Relaxed structures: In2AlBAs4

Hydrostatic pressure was applied to In2AlBAs4. The atoms and the lattice relaxed at each pressure.

In2AlBAs4 (Amm2), relaxed in optB88-vdW (VASP):
{"group": "Amm2", "cell": {"a": 4.029, "b": 8.046, "c": 11.682}, "sites": [["Al", "2b", 0.5, 0, 0.9996], ["As", "2a", 0, 0, 0.4028], ["As", "2a", 0, 0, 0.886], ["As", "4e", 0.5, 0.2271, 0.604], ["B", "2b", 0.5, 0, 0.5048], ["In", "4d", 0, 0.2478, 0.2494]]}

In2AlBAs4 (Amm2), relaxed in vdW-DF3-opt1 (Quantum ESPRESSO):
{"group": "Amm2", "cell": {"a": 3.974, "b": 7.954, "c": 11.496}, "sites": [["Al", "2b", 0.5, 0, 0.0001], ["As", "2a", 0, 0, 0.4027], ["As", "2a", 0, 0, 0.8851], ["As", "4e", 0.5, 0.2265, 0.6043], ["B", "2b", 0.5, 0, 0.5045], ["In", "4d", 0, 0.2474, 0.2495]]}

In2AlBAs4 (Amm2), relaxed in r2SCAN+D3(BJ) (our DFT code):
{"group": "Amm2", "cell": {"a": 3.97, "b": 7.939, "c": 11.516}, "sites": [["Al", "2b", 0.5, 0, 0.9999], ["As", "2a", 0, 0, 0.4021], ["As", "2a", 0, 0, 0.8857], ["As", "4e", 0.5, 0.2274, 0.6044], ["B", "2b", 0.5, 0, 0.5045], ["In", "4d", 0, 0.2477, 0.2495]]}

In2AlBAs4 (Amm2), relaxed in B1WC (VASP):
{"group": "Amm2", "cell": {"a": 3.952, "b": 7.918, "c": 11.447}, "sites": [["Al", "2b", 0.5, 0, 0.0009], ["As", "2a", 0, 0, 0.4017], ["As", "2a", 0, 0, 0.8861], ["As", "4e", 0.5, 0.2262, 0.6046], ["B", "2b", 0.5, 0, 0.5035], ["In", "4d", 0, 0.249, 0.2493]]}

In2AlBAs4 (Amm2), at 1 GPa, relaxed in r2SCAN (our DFT code):
{"group": "Amm2", "cell": {"a": 3.969, "b": 7.942, "c": 11.517}, "sites": [["Al", "2b", 0.5, 0, 0.0001], ["As", "2a", 0, 0, 0.4021], ["As", "2a", 0, 0, 0.8858], ["As", "4e", 0.5, 0.2272, 0.6043], ["B", "2b", 0.5, 0, 0.5043], ["In", "4d", 0, 0.2478, 0.2495]]}

In2AlBAs4 (Amm2), at 1 GPa, relaxed in PBEsol (our DFT code):
{"group": "Amm2", "cell": {"a": 3.95, "b": 7.93, "c": 11.443}, "sites": [["Al", "2b", 0.5, 0, 0.001], ["As", "2a", 0, 0, 0.4033], ["As", "2a", 0, 0, 0.8854], ["As", "4e", 0.5, 0.2258, 0.6037], ["B", "2b", 0.5, 0, 0.5037], ["In", "4d", 0, 0.247, 0.2496]]}

In2AlBAs4 (Amm2), at 1 GPa, relaxed in optB88-vdW (VASP):
{"group": "Amm2", "cell": {"a": 4.005, "b": 8.006, "c": 11.63}, "sites": [["Al", "2b", 0.5, 0, 0.9996], ["As", "2a", 0, 0, 0.4032], ["As", "2a", 0, 0, 0.8856], ["As", "4e", 0.5, 0.2273, 0.6039], ["B", "2b", 0.5, 0, 0.5047], ["In", "4d", 0, 0.2471, 0.2495]]}

In2AlBAs4 (Amm2), at 1 GPa, relaxed in r2SCAN+D3(BJ) (our DFT code):
{"group": "Amm2", "cell": {"a": 3.95, "b": 7.908, "c": 11.469}, "sites": [["Al", "2b", 0.5, 0, 0.0003], ["As", "2a", 0, 0, 0.4022], ["As", "2a", 0, 0, 0.8858], ["As", "4e", 0.5, 0.2272, 0.6042], ["B", "2b", 0.5, 0, 0.5042], ["In", "4d", 0, 0.2475, 0.2495]]}

In2AlBAs4 (Amm2), at 1 GPa, relaxed in B1WC (VASP):
{"group": "Amm2", "cell": {"a": 3.928, "b": 7.89, "c": 11.409}, "sites": [["Al", "2b", 0.5, 0, 0.0012], ["As", "2a", 0, 0, 0.402], ["As", "2a", 0, 0, 0.8858], ["As", "4e", 0.5, 0.2262, 0.6043], ["B", "2b", 0.5, 0, 0.5033], ["In", "4d", 0, 0.2482, 0.2495]]}

In2AlBAs4 (Amm2), at 2 GPa, relaxed in r2SCAN (our DFT code):
{"group": "Amm2", "cell": {"a": 3.949, "b": 7.91, "c": 11.473}, "sites": [["Al", "2b", 0.5, 0, 0.0003], ["As", "2a", 0, 0, 0.4024], ["As", "2a", 0, 0, 0.8857], ["As", "4e", 0.5, 0.2272, 0.6042], ["B", "2b", 0.5, 0, 0.5041], ["In", "4d", 0, 0.2474, 0.2496]]}

In2AlBAs4 (Amm2), at 2 GPa, relaxed in PBEsol (our DFT code):
{"group": "Amm2", "cell": {"a": 3.93, "b": 7.898, "c": 11.396}, "sites": [["Al", "2b", 0.5, 0, 0.0013], ["As", "2a", 0, 0, 0.4035], ["As", "2a", 0, 0, 0.8853], ["As", "4e", 0.5, 0.2259, 0.6036], ["B", "2b", 0.5, 0, 0.5035], ["In", "4d", 0, 0.2466, 0.2497]]}

In2AlBAs4 (Amm2), at 2 GPa, relaxed in optB88-vdW (VASP):
{"group": "Amm2", "cell": {"a": 3.983, "b": 7.97, "c": 11.58}, "sites": [["Al", "2b", 0.5, 0, 0.9999], ["As", "2a", 0, 0, 0.4034], ["As", "2a", 0, 0, 0.8855], ["As", "4e", 0.5, 0.2274, 0.6038], ["B", "2b", 0.5, 0, 0.5045], ["In", "4d", 0, 0.2467, 0.2495]]}

In2AlBAs4 (Amm2), at 2 GPa, relaxed in r2SCAN+D3(BJ) (our DFT code):
{"group": "Amm2", "cell": {"a": 3.931, "b": 7.876, "c": 11.425}, "sites": [["Al", "2b", 0.5, 0, 0.0005], ["As", "2a", 0, 0, 0.4024], ["As", "2a", 0, 0, 0.8858], ["As", "4e", 0.5, 0.2272, 0.6041], ["B", "2b", 0.5, 0, 0.5039], ["In", "4d", 0, 0.2472, 0.2496]]}

In2AlBAs4 (Amm2), at 2 GPa, relaxed in B1WC (VASP):
{"group": "Amm2", "cell": {"a": 3.909, "b": 7.861, "c": 11.369}, "sites": [["Al", "2b", 0.5, 0, 0.0014], ["As", "2a", 0, 0, 0.4023], ["As", "2a", 0, 0, 0.8856], ["As", "4e", 0.5, 0.2262, 0.6042], ["B", "2b", 0.5, 0, 0.5031], ["In", "4d", 0, 0.2478, 0.2496]]}

In2AlBAs4 (Amm2), at 3 GPa, relaxed in r2SCAN (our DFT code):
{"group": "Amm2", "cell": {"a": 3.931, "b": 7.879, "c": 11.43}, "sites": [["Al", "2b", 0.5, 0, 0.0005], ["As", "2a", 0, 0, 0.4026], ["As", "2a", 0, 0, 0.8857], ["As", "4e", 0.5, 0.2272, 0.6041], ["B", "2b", 0.5, 0, 0.5039], ["In", "4d", 0, 0.2471, 0.2496]]}

In2AlBAs4 (Amm2), at 3 GPa, relaxed in PBEsol (our DFT code):
{"group": "Amm2", "cell": {"a": 3.911, "b": 7.869, "c": 11.353}, "sites": [["Al", "2b", 0.5, 0, 0.0015], ["As", "2a", 0, 0, 0.4037], ["As", "2a", 0, 0, 0.8852], ["As", "4e", 0.5, 0.2259, 0.6034], ["B", "2b", 0.5, 0, 0.5033], ["In", "4d", 0, 0.2462, 0.2497]]}

In2AlBAs4 (Amm2), at 3 GPa, relaxed in optB88-vdW (VASP):
{"group": "Amm2", "cell": {"a": 3.961, "b": 7.937, "c": 11.533}, "sites": [["Al", "2b", 0.5, 0, 0], ["As", "2a", 0, 0, 0.4037], ["As", "2a", 0, 0, 0.8854], ["As", "4e", 0.5, 0.2274, 0.6037], ["B", "2b", 0.5, 0, 0.5043], ["In", "4d", 0, 0.2463, 0.2496]]}

In2AlBAs4 (Amm2), at 3 GPa, relaxed in r2SCAN+D3(BJ) (our DFT code):
{"group": "Amm2", "cell": {"a": 3.913, "b": 7.846, "c": 11.384}, "sites": [["Al", "2b", 0.5, 0, 0.0007], ["As", "2a", 0, 0, 0.4026], ["As", "2a", 0, 0, 0.8857], ["As", "4e", 0.5, 0.2272, 0.604], ["B", "2b", 0.5, 0, 0.5037], ["In", "4d", 0, 0.2469, 0.2496]]}

In2AlBAs4 (Amm2), at 3 GPa, relaxed in B1WC (VASP):
{"group": "Amm2", "cell": {"a": 3.891, "b": 7.834, "c": 11.333}, "sites": [["Al", "2b", 0.5, 0, 0.0017], ["As", "2a", 0, 0, 0.4025], ["As", "2a", 0, 0, 0.8855], ["As", "4e", 0.5, 0.2262, 0.604], ["B", "2b", 0.5, 0, 0.5029], ["In", "4d", 0, 0.2474, 0.2497]]}

In2AlBAs4 (Amm2), at 4 GPa, relaxed in r2SCAN (our DFT code):
{"group": "Amm2", "cell": {"a": 3.913, "b": 7.85, "c": 11.389}, "sites": [["Al", "2b", 0.5, 0, 0.0007], ["As", "2a", 0, 0, 0.4028], ["As", "2a", 0, 0, 0.8856], ["As", "4e", 0.5, 0.2272, 0.604], ["B", "2b", 0.5, 0, 0.5037], ["In", "4d", 0, 0.2468, 0.2496]]}

In2AlBAs4 (Amm2), at 4 GPa, relaxed in PBEsol (our DFT code):
{"group": "Amm2", "cell": {"a": 3.892, "b": 7.84, "c": 11.312}, "sites": [["Al", "2b", 0.5, 0, 0.0017], ["As", "2a", 0, 0, 0.404], ["As", "2a", 0, 0, 0.885], ["As", "4e", 0.5, 0.2259, 0.6033], ["B", "2b", 0.5, 0, 0.5031], ["In", "4d", 0, 0.2458, 0.2498]]}

In2AlBAs4 (Amm2), at 4 GPa, relaxed in optB88-vdW (VASP):
{"group": "Amm2", "cell": {"a": 3.941, "b": 7.905, "c": 11.49}, "sites": [["Al", "2b", 0.5, 0, 0.0002], ["As", "2a", 0, 0, 0.404], ["As", "2a", 0, 0, 0.8852], ["As", "4e", 0.5, 0.2275, 0.6036], ["B", "2b", 0.5, 0, 0.5042], ["In", "4d", 0, 0.2458, 0.2497]]}

In2AlBAs4 (Amm2), at 4 GPa, relaxed in vdW-DF3-opt1 (Quantum ESPRESSO):
{"group": "Amm2", "cell": {"a": 3.894, "b": 7.83, "c": 11.318}, "sites": [["Al", "2b", 0.5, 0, 0.001], ["As", "2a", 0, 0, 0.4037], ["As", "2a", 0, 0, 0.8846], ["As", "4e", 0.5, 0.2266, 0.6038], ["B", "2b", 0.5, 0, 0.5036], ["In", "4d", 0, 0.2457, 0.2497]]}

In2AlBAs4 (Amm2), at 4 GPa, relaxed in r2SCAN+D3(BJ) (our DFT code):
{"group": "Amm2", "cell": {"a": 3.896, "b": 7.818, "c": 11.344}, "sites": [["Al", "2b", 0.5, 0, 0.0009], ["As", "2a", 0, 0, 0.4028], ["As", "2a", 0, 0, 0.8857], ["As", "4e", 0.5, 0.2271, 0.6039], ["B", "2b", 0.5, 0, 0.5035], ["In", "4d", 0, 0.2466, 0.2496]]}

In2AlBAs4 (Amm2), at 4 GPa, relaxed in B1WC (VASP):
{"group": "Amm2", "cell": {"a": 3.874, "b": 7.809, "c": 11.296}, "sites": [["Al", "2b", 0.5, 0, 0.0019], ["As", "2a", 0, 0, 0.4027], ["As", "2a", 0, 0, 0.8854], ["As", "4e", 0.5, 0.2262, 0.6039], ["B", "2b", 0.5, 0, 0.5027], ["In", "4d", 0, 0.247, 0.2498]]}

In2AlBAs4 (Amm2), at 4 GPa, relaxed in LDA (CP2K):
{"group": "Amm2", "cell": {"a": 3.872, "b": 7.786, "c": 11.242}, "sites": [["Al", "2b", 0.5, 0, 0.0012], ["As", "2a", 0, 0, 0.404], ["As", "2a", 0, 0, 0.8855], ["As", "4e", 0.5, 0.2266, 0.6033], ["B", "2b", 0.5, 0, 0.5033], ["In", "4d", 0, 0.2459, 0.2497]]}
